Computed properties of YZrHCl (R3m)

The starting structure is that of YCl (R-3m), with 1/2 of the Cl replaced by H and 1/2 of the Y replaced by Zr in one ordered arrangement.

We optimised the atoms and lattice with plane-wave PBEsol in GPAW, keeping the symmetry. We then ran r2SCAN (VASP) on the result. For comparison we relaxed it with the machine-learned potential PET-MAD-S 1.6.

Computing times, on virtual CPUs of a shared Intel Xeon server
Method | k-points | One run
PBEsol (GPAW) | 12×12×12 | 7.5 min on 2 CPUs
r2SCAN (VASP) | 12×12×12 | not given
PET-MAD-S 1.6 | n/a | under 1 s on 1 CPU
One run is the wall time to compute the 4-atom cell from scratch, at fixed geometry with those k-points, plus any analysis of its bands, orbitals and charges, which differs between methods.

The Fermi velocity is from interpolated bands, which at times puts it 10 to 20% too low. The density of states is a broadened average over interpolated bands, and can be 20% or more from the value at the Fermi level itself.

The crystal is trigonal (R3m). Its primitive cell in fractional coordinates:
a, b, c = 3.478, 3.478, 7.544 Å; α, β, γ = 90°, 103.32°, 120°
H 0.2019 0.601 0.8029
Cl 0.7368 0.3684 0.1051
Y 0.5783 0.7892 0.3675
Zr 0.483 0.2415 0.7245

Property | PBEsol | PET-MAD-S 1.6 | r2SCAN
Formation energy (eV/atom) | −0.789 | −0.919 | n/a
Volume per atom (Å³) | 19.04 | 19.46 | n/a
Bulk modulus (GPa) | n/a | 66 | n/a
Density of states at E_F (states/eV per atom) | 1.10 | n/a | 0.97
Mean Fermi velocity (10⁵ m/s) | 1.5 | n/a | 1.6

It has no band gap in PBEsol, and the states at the Fermi level are mainly Zr d and Y d.

At 0 K, PET-MAD-S 1.6 finds no imaginary vibration in a supercell of 16 atoms.